Relaxed structures: LiPbSi

In LiPbSi, every Li atom was replaced by Zn or In. Each began in the structure of LiPbSi, and the atoms and the lattice relaxed within its symmetry.

LiPbSi (P63/mmc), unstable to distortion according to a learned potential, relaxed in r2SCAN (our DFT code):
{"group": "P6_3/mmc", "cell": {"a": 4.961, "c": 5.959}, "sites": [["Li", "2a", 0, 0, 0], ["Pb", "2d", "1/3", "2/3", 0.75], ["Si", "2c", "1/3", "2/3", 0.25]]}

LiPbSi (P63/mmc), unstable to distortion according to a learned potential, relaxed in PBE (VASP):
{"group": "P6_3/mmc", "cell": {"a": 5.011, "c": 6.034}, "sites": [["Li", "2a", 0, 0, 0], ["Pb", "2d", "1/3", "2/3", 0.75], ["Si", "2c", "1/3", "2/3", 0.25]]}

ZnPbSi (P63/mmc), unstable to distortion according to a learned potential, relaxed in PBEsol (our DFT code):
{"group": "P6_3/mmc", "cell": {"a": 4.96, "c": 5.876}, "sites": [["Pb", "2d", "1/3", "2/3", 0.75], ["Si", "2c", "1/3", "2/3", 0.25], ["Zn", "2a", 0, 0, 0]]}

ZnPbSi (P63/mmc), unstable to distortion according to a learned potential, relaxed in PBE (VASP):
{"group": "P6_3/mmc", "cell": {"a": 5.058, "c": 6.018}, "sites": [["Pb", "2d", "1/3", "2/3", 0.75], ["Si", "2c", "1/3", "2/3", 0.25], ["Zn", "2a", 0, 0, 0]]}

InPbSi (P63/mmc), unstable to distortion according to a learned potential, relaxed in PBEsol (our DFT code):
{"group": "P6_3/mmc", "cell": {"a": 5.193, "c": 6.131}, "sites": [["In", "2a", 0, 0, 0], ["Pb", "2d", "1/3", "2/3", 0.75], ["Si", "2c", "1/3", "2/3", 0.25]]}

InPbSi (P63/mmc), unstable to distortion according to a learned potential, relaxed in PBE (VASP):
{"group": "P6_3/mmc", "cell": {"a": 5.293, "c": 6.259}, "sites": [["In", "2a", 0, 0, 0], ["Pb", "2d", "1/3", "2/3", 0.75], ["Si", "2c", "1/3", "2/3", 0.25]]}

InPbSi (P63/mmc), held on the lattice of LiPbSi, relaxed in r2SCAN (our DFT code):
{"group": "P6_3/mmc", "cell": {"a": 4.961, "c": 5.958}, "sites": [["In", "2a", 0, 0, 0], ["Pb", "2d", "1/3", "2/3", 0.75], ["Si", "2c", "1/3", "2/3", 0.25]]}

InPbSi (P63/mmc), held on the lattice of LiPbSi, relaxed in PBEsol (our DFT code):
{"group": "P6_3/mmc", "cell": {"a": 4.931, "c": 5.891}, "sites": [["In", "2a", 0, 0, 0], ["Pb", "2d", "1/3", "2/3", 0.75], ["Si", "2c", "1/3", "2/3", 0.25]]}

InPbSi (P63/mmc), held on the lattice of LiPbSi, relaxed in PBE (VASP):
{"group": "P6_3/mmc", "cell": {"a": 5.011, "c": 6.034}, "sites": [["In", "2a", 0, 0, 0], ["Pb", "2d", "1/3", "2/3", 0.75], ["Si", "2c", "1/3", "2/3", 0.25]]}
